Crystal record: Sc3RuRh2Ga3 (P-62m)

This crystal was built from Sc3RuCo2Ga3 (P-62m) by replacing Co by Rh.

Structure relaxed by PBEsol in the program VASP. Relaxed separately: the machine-learned potential SevenNet-l3i5 and r2SCAN (GPAW).

Computing times, on virtual CPUs of a shared Intel Xeon server
Method | k-points | One run
PBEsol (VASP) | 5×5×10 | not given
MS-B86bl (VASP) | 5×5×10 | not given
r2SCAN (GPAW) | 5×5×10 | 3.7 min on 8 CPUs
SevenNet-l3i5 | n/a | under 1 s on 1 CPU
One run is the wall time to compute the 9-atom cell from scratch, at fixed geometry with those k-points, plus any analysis of its bands, orbitals and charges, which differs between methods.

In a related crystal, the density of states at E_F still moved on a denser k-mesh. The density of states is a broadened average over interpolated bands, and can be 20% or more from the value at the Fermi level itself.

{"space_group": "P-62m (No. 189)", "abc_angstrom": [7.278, 7.278, 3.159], "angles": [90, 90, 120], "sites": [["Sc", "3f", 0, 0.6143, 0], ["Rh", "2d", 0.3333, 0.6667, 0.5], ["Ga", "3g", 0, 0.2796, 0.5], ["Ru", "1a", 0, 0, 0]]}

Property | Method and value
Formation energy (eV/atom) | PBEsol gives −0.778, SevenNet-l3i5 gives −0.795, r2SCAN gives −0.850
Volume per atom (Å³) | PBEsol gives 16.10, SevenNet-l3i5 gives 16.60, r2SCAN gives 16.53
Bulk modulus (GPa) | SevenNet-l3i5 gives 134
Density of states at E_F (states/eV per atom) | PBEsol gives 0.74, r2SCAN gives 0.72

It has no band gap in PBEsol.

At 0 K, SevenNet-l3i5 finds no imaginary vibration in a supercell of 36 atoms.